Crystal record: Sb2As2Se3Te3 (R3m)

The starting structure is that of Bi2Sb2Se3Te3 (R3m), with Bi replaced by As.

Method
The geometry is from rev-vdW-DF2 (VASP, 450 eV cutoff) under symmetry constraints. Single-point runs followed with the hybrid HSE12 (VASP). Values from the machine-learned potential MACE-MPA-0+D3(BJ) and r2SCAN+D3(BJ) (VASP) follow a separate relaxation.

Computing times, on virtual CPUs of a shared Intel Xeon server
Method | k-points | One run
rev-vdW-DF2 (VASP) | 9×9×9 | 2.2 min on 8 CPUs
r2SCAN+D3(BJ) (VASP) | 9×9×9 | 3.1 min on 8 CPUs
HSE12 (VASP) | 4×4×4 | 11 min on 16 CPUs
HSE06+D3(BJ) (VASP) | 5×5×5 | 53 min on 16 CPUs
MACE-MPA-0+D3(BJ) | n/a | under 1 s on 1 CPU
One run is the wall time to compute the 10-atom cell from scratch, at fixed geometry with those k-points, plus any analysis of its bands, orbitals and charges, which differs between methods. Semilocal runs correct the energies, forces and stresses of HSE12 (VASP) for a coarse k-mesh, and a single run's time leaves them out.

Spin-orbit coupling is left out of the properties listed below, though the crystal holds Sb and Te. HSE12 is a refit of the screened hybrid HSE06, with more exact exchange.

Structure
The crystal is trigonal (R3m). Its primitive cell in fractional coordinates:
a, b, c = 4.065, 4.065, 19.445 Å; α, β, γ = 96°, 96°, 60°
As 0.7999 0.7999 0.3996
As 0.3044 0.3044 0.9132
Se 0.9995 0.9995 0.9985
Se 0.4951 0.4951 0.4852
Se 0.1099 0.1099 0.3297
Sb 0.6984 0.6984 0.0952
Sb 0.1938 0.1938 0.5815
Te 0.6102 0.6102 0.8305
Te 0.3966 0.3966 0.1898
Te 0.8923 0.8923 0.6768

Sb has 3 Se at 2.99 to 3.00 and 3 Te at 2.97 to 2.98 Å.

Stability
At 0 K, MACE-MPA-0+D3(BJ) finds no imaginary vibration in a supercell of 40 atoms.

Properties
Property | rev-vdW-DF2 | HSE12 | MACE-MPA-0+D3(BJ) | r2SCAN+D3(BJ)
Band gap (eV) | 0.26 | 0.50 | n/a | 0.34
Formation energy (eV/atom) | −0.129 | n/a | −0.144 | −0.113
Volume per atom (Å³) | 27.62 | n/a | 26.84 | 27.52
Bulk modulus (GPa) | n/a | n/a | 33 | n/a

The rev-vdW-DF2 gap is so narrow that the bands may be crossed or inverted.